Relaxed structures: Rb2MnSnS4

In Rb2MnSnS4, every Sn atom was replaced by Ge or Pb. Each began in the structure of Rb2MnSnS4, and the atoms and the lattice relaxed within its symmetry.

Rb2MnSnS4 (I-42m), spin-polarized, relaxed in HSE06:
{"group": "I-42m", "cell": {"a": 8.122, "c": 6.693}, "sites": [["Mn", "2a", 0, 0, 0], ["Rb", "4c", 0, 0.5, 0], ["S", "8i", 0.1563, 0.1563, 0.2597], ["Sn", "2b", 0, 0, 0.5]]}

Rb2MnGeS4 (I-42m), spin-polarized, relaxed in PBEsol:
{"group": "I-42m", "cell": {"a": 7.859, "c": 6.404}, "sites": [["Ge", "2b", 0, 0, 0.5], ["Mn", "2a", 0, 0, 0], ["Rb", "4c", 0, 0.5, 0], ["S", "8i", 0.1529, 0.1529, 0.2703]]}

Rb2MnGeS4 (I-42m), spin-polarized, relaxed in r2SCAN:
{"group": "I-42m", "cell": {"a": 7.995, "c": 6.478}, "sites": [["Ge", "2b", 0, 0, 0.5], ["Mn", "2a", 0, 0, 0], ["Rb", "4c", 0, 0.5, 0], ["S", "8i", 0.1511, 0.1511, 0.2757]]}

Rb2MnPbS4 (I-42m), spin-polarized, not the ground state, unstable to distortion according to a learned potential, relaxed in PBEsol (doubtful: it relaxed to a cell whose proportions differ from the given one's by over 8%):
{"group": "I-42m", "cell": {"a": 7.805, "c": 7.138}, "sites": [["Mn", "2a", 0, 0, 0], ["Pb", "2b", 0, 0, 0.5], ["Rb", "4c", 0, 0.5, 0], ["S", "8i", 0.1531, 0.1531, 0.1955]]}

Rb2MnPbS4 (I-42m), spin-polarized, not the ground state, unstable to distortion according to a learned potential, relaxed in r2SCAN:
{"group": "I-42m", "cell": {"a": 8.069, "c": 6.77}, "sites": [["Mn", "2a", 0, 0, 0], ["Pb", "2b", 0, 0, 0.5], ["Rb", "4c", 0, 0.5, 0], ["S", "8i", 0.1608, 0.1608, 0.2444]]}

Rb2MnGeS4 (I-42m), held on the lattice of Rb2MnSnS4, spin-polarized, relaxed in HSE06:
{"group": "I-42m", "cell": {"a": 8.123, "c": 6.693}, "sites": [["Ge", "2b", 0, 0, 0.5], ["Mn", "2a", 0, 0, 0], ["Rb", "4c", 0, 0.5, 0], ["S", "8i", 0.1473, 0.1473, 0.2796]]}

Rb2MnGeS4 (I-42m), held on the lattice of Rb2MnSnS4, spin-polarized, relaxed in PBEsol:
{"group": "I-42m", "cell": {"a": 7.92, "c": 6.573}, "sites": [["Ge", "2b", 0, 0, 0.5], ["Mn", "2a", 0, 0, 0], ["Rb", "4c", 0, 0.5, 0], ["S", "8i", 0.1502, 0.1502, 0.2715]]}

Rb2MnGeS4 (I-42m), held on the lattice of Rb2MnSnS4, spin-polarized, relaxed in r2SCAN:
{"group": "I-42m", "cell": {"a": 8.059, "c": 6.656}, "sites": [["Ge", "2b", 0, 0, 0.5], ["Mn", "2a", 0, 0, 0], ["Rb", "4c", 0, 0.5, 0], ["S", "8i", 0.1486, 0.1486, 0.2771]]}
